Tetragonal ZrNiAuIn from first principles

The starting structure is that of ZrNi2In (P4/mmm), with half of the Ni replaced by Au in one ordered arrangement.

Method
We optimised the atoms and lattice with plane-wave PBE in Quantum ESPRESSO, keeping the symmetry. We then ran SCAN (VASP) on the result. For comparison we relaxed it with the machine-learned potential PET-OMat-S.

Computing times, on virtual CPUs of a shared server
Method | k-points | One run
PBE (Quantum ESPRESSO) | 11×11×6 | 1.7 min on 4 CPUs
SCAN (VASP) | 11×11×6 | not given
PET-OMat-S | n/a | under 1 s on 1 CPU
One run is the wall time to compute the 4-atom cell from scratch, at fixed geometry with those k-points, plus any analysis of its bands, orbitals and charges, which differs between methods.

A machine-learned potential finds that this structure, once disturbed, distorts and gains at least 43 meV per atom. The density of states is a broadened average over interpolated bands, and can be 20% or more from the value at the Fermi level itself. The properties listed below are for a state with no moment on Ni. The Fermi velocity is from interpolated bands, which at times puts it 10 to 20% too low.

Properties
Property | Method and value
Formation energy (eV/atom) | PBE gives −0.343, PET-OMat-S gives −0.348
Volume per atom (Å³) | PBE gives 18.59, PET-OMat-S gives 18.72
Density of states at E_F (states/eV per atom) | PBE gives 0.44, SCAN gives 0.35
Mean Fermi velocity (10⁵ m/s) | PBE gives 5.4, SCAN gives 6.5

It has no band gap in PBE, and the states at the Fermi level are mainly Zr d and Ni d.

Stability
At 0 K, PET-OMat-S finds almost no stiffness against one strain.

Structure
The crystal is tetragonal (P4mm). Its primitive cell in POSCAR format:
ZrNiAuIn
1.0
3.3764 0 0
0 3.3764 0
0 0 6.5214
Ni Zr In Au
1 1 1 1
Direct
0.5 0.5 0.2805
0 0 0.4767
0 0 0.0136
0.5 0.5 0.7292